Nb3MoS8 (Imm2)

This crystal was derived from MoS2 (P63/mmc) by replacing 75% of the Mo by Nb in an ordered pattern.

We optimised the atoms and lattice with plane-wave r2SCAN+D3(BJ), keeping the symmetry. For comparison we relaxed it with the hybrid HSE06+D3(BJ) and rVV10.

Computing times, on virtual CPUs of a shared AMD EPYC server
Method | k-points | One run
r2SCAN+D3(BJ) | 9×9×9 | 3.5 min on 1 CPU
rVV10 | 9×9×9 | 2.4 min on 1 CPU
r2SCAN+rVV10 | 9×9×9 | 79 s on 2 CPUs
HSE06+D3(BJ) | 9×9×9 | 2.4 min on 16 CPUs
One run is the wall time to compute the 12-atom cell from scratch, at fixed geometry with those k-points, plus any analysis of its bands, orbitals and charges, which differs between methods.

The formation energy's elemental references include the S8 molecule. HSE06+D3(BJ): In tests on layered crystals, this functional made a layer's own lattice about 1% too small, and put the layers about 3% too close. HSE06+D3(BJ) tends to make a metal's bands too wide and its moments too large, so a GGA is often nearer to measurement. The density of states is a broadened average over interpolated bands, and can be 20% or more from the value at the Fermi level itself.

data_Nb3MoS8
_symmetry_space_group_name_H-M 'Imm2'
_symmetry_Int_Tables_number 44
_cell_length_a 3.296
_cell_length_b 24.388
_cell_length_c 5.717
_cell_angle_alpha 90
_cell_angle_beta 90
_cell_angle_gamma 90
loop_
_atom_site_label
_atom_site_fract_x
_atom_site_fract_y
_atom_site_fract_z
S1 0 0.4367 0.6601
S2 0 0.062 0.6705
S3 0 0.186 0.335
S4 0 0.3141 0.3348
Nb1 0 0.25 0.6686
Nb2 0 0 0.327
Mo1 0 0.5 0.3349

At 0 K, r2SCAN+D3(BJ) finds a vibration that is very soft or unstable.

Property | r2SCAN+D3(BJ) | HSE06+D3(BJ) | rVV10
Formation energy (eV/atom) | −1.218 | −1.201 | −1.109
Volume per atom (Å³) | 19.15 | 17.86 | 19.77
Density of states within 0.4 eV of E_F (states/eV per atom) | 0.58 | 0.45 | 0.64

It has no band gap in r2SCAN+D3(BJ), and the states at the Fermi level are mainly Nb d and S p. It has none in HSE06+D3(BJ) either. The tight-binding model GFN1-xTB disagrees on the density of states within 0.4 eV of E_F, giving 0.81 states/eV per atom.